Magnetic moments of Eu2Y4Ag5Ga17 (C2/m)

The starting structure is that of Y6Pd5Ga17 (C2/m), with the Y on one of its sites replaced by Eu, and Pd replaced by Ag.

VASP relaxed the atoms and the lattice in PBE+U, with PBE PAW potentials (Ga_d, Y_sv, Ag, Eu), a 520 eV cutoff, Gaussian smearing of 0.1 eV, U = 6 eV on Eu f and 6×6×2 k-points along the computed cell's own vectors. The spins are collinear and spin–orbit coupling is left out, so no moment has an orbital part. An atom's moment is the part within a sphere round it, so the atoms' moments needn't add up to the cell's. In a test, a search of spin orders like the one below ended with antiparallel spins for three in four known antiferromagnets, and with parallel ones for seven in eight ferromagnets.

Computing times, on virtual CPUs of a shared server
Method | k-points | Work | Runs | Total CPU time
PBE+U (VASP) | 6×6×2 | 1 cell of 28 atoms, relaxed | 5 | 83 h
A total includes any relaxation, mostly from another method's geometry, and further runs for band edges, spin states, other properties or references, whose cells and meshes can differ.

The PBE+U formation energy is against the pure elements, each relaxed by the same method, and has no fitted corrections. In a test on known compounds, such values lay typically 0.05 eV per atom from measured enthalpies, and over 0.18 in one case of ten. It doesn't show whether the crystal is stable against other compounds.

The crystal is monoclinic (C2/m). Its 28-atom cell in fractional coordinates:
a, b, c = 4.378, 8.397, 16.346 Å; α, β, γ = 105.82°, 90°, 105.11°
Ga 0.8203 0.6406 0.4624
Ga 0.3169 0.6339 0.9562
Ga 0.6831 0.3661 0.0438
Ga 0.1797 0.3594 0.5376
Ga 0.5434 0.0867 0.1867
Ga 0.0384 0.0768 0.6777
Ga 0.9616 0.9232 0.3223
Ga 0.4566 0.9133 0.8133
Ga 0.2672 0.5344 0.1059
Ga 0.7627 0.5255 0.6031
Ga 0.2373 0.4745 0.3969
Ga 0.7328 0.4656 0.8941
Ga 0.397 0.794 0.238
Ga 0.8932 0.7864 0.7297
Ga 0.1068 0.2136 0.2703
Ga 0.603 0.206 0.762
Ga 0.5 0 0
Y 0.7502 0.5005 0.2518
Y 0.2498 0.4995 0.7482
Y 0.6006 0.2012 0.4027
Y 0.3994 0.7988 0.5973
Ag 0.1054 0.2108 0.1083
Ag 0.5978 0.1956 0.5975
Ag 0.4022 0.8044 0.4025
Ag 0.8946 0.7892 0.8917
Ag 0 0 0.5
Eu 0.0961 0.1922 0.9041
Eu 0.9039 0.8078 0.0959

Spin moments in μB, in the same order of atoms:
PBE+U: 0.00 0.00 0.00 0.00 0.00 0.00 0.00 0.00 0.00 0.00 0.00 0.00 0.00 0.00 0.00 0.00 0.00 −0.01 0.01 0.00 0.00 0.00 0.00 0.00 0.00 0.00 6.72 −6.72

Net spin moment of the 28-atom cell: PBE+U gives 0.00 μB
Formation energy: PBE+U gives −0.438 eV/atom
Volume: PBE+U gives 19.88 Å³ per atom

In PBE+U the state given has antiparallel spins that cancel, and no gap or one of under 0.1 eV. Its spins started with sizes of 7 μB on Eu. The crystal was first relaxed from a start with parallel spins, and one other pattern of signs was then tried at that geometry. That lay 2 meV per atom of Eu below the first state, so it was relaxed in its turn and is the one given. The first had parallel spins, with a net moment of 14.10 μB for this cell. So small a difference leaves the true order open. The relaxation kept the symmetry of the atoms and their starting spins. Any distortions of under 0.02 Å were then averaged out.